Crystal record: Li3MnO4 (Pmn21)

The starting structure is a calculated one from the Materials Cloud three-dimensional crystals database, as copied in the data set Massive Atomic Diversity.

Method
The DFT code relaxed the cell in HSE06, with the DFT code's soft PAW datasets, plane waves to 420 eV, Gaussian smearing of 0.02 eV. A copy was also relaxed with r2SCAN and the machine-learned potential SevenNet-l3i5.

Computing times, on virtual CPUs of a shared AMD EPYC server
Method | k-points | One run
HSE06 | 4×5×5 | 2 min on 4 CPUs
r2SCAN | 4×5×5 | 1.8 min on 1 CPU
r2SCAN+rVV10 | 4×5×5 | 62 s on 4 CPUs
RS-DDH | 2×3×3 | 2 min on 1 CPU
SevenNet-l3i5 | n/a | under 1 s on 1 CPU
One run is the wall time to compute the 16-atom cell from scratch, at fixed geometry with those k-points, plus any analysis of its bands, orbitals and charges, which differs between methods. One run of RS-DDH leaves out the run for its permittivity.

HSE06 often misses the gap of magnetic compounds like this one. The formation energy's elemental references include antiferromagnetic fcc Mn. Bulk Li3MnO4 was computed with parallel spins. At its relaxed geometry under PBEsol, one antiparallel start ends within 15 meV per magnetic atom, so the true order is left open.

Structure
The crystal is orthorhombic (Pmn21). Its primitive cell in extended XYZ format, in Å:
16
Lattice="6.2511 0 0 0 -5.3765 0 0 0 -4.9336" pbc="T T T"
Li 0 -0.86 -4.929
Li 3.126 -4.516 -2.463
Li 1.549 -1.77 -2.46
Li 1.577 -3.607 -4.926
Li 4.702 -1.77 -2.46
Li 4.674 -3.607 -4.926
O 0 -0.668 -2.946
O 3.126 -4.708 -0.479
O 0 -4.426 -0.744
O 3.126 -0.951 -3.211
O 1.383 -3.658 -2.958
O 1.743 -1.718 -0.491
O 4.868 -3.658 -2.958
O 4.508 -1.718 -0.491
Mn 0 -4.45 -2.423
Mn 3.126 -0.927 -4.89

Properties
Property | Method and value
Formation energy (eV/atom) | HSE06 gives −1.825, r2SCAN gives −2.078
Bulk modulus (GPa) | SevenNet-l3i5 gives 63
Shear modulus (GPa) | SevenNet-l3i5 gives 28

PBEsol+DMFT in the program w2dynamics has no result, as its Monte Carlo chains stayed in different states.

Stability
At 0 K, PBEsol in a DFT program finds no imaginary vibration at the zone centre.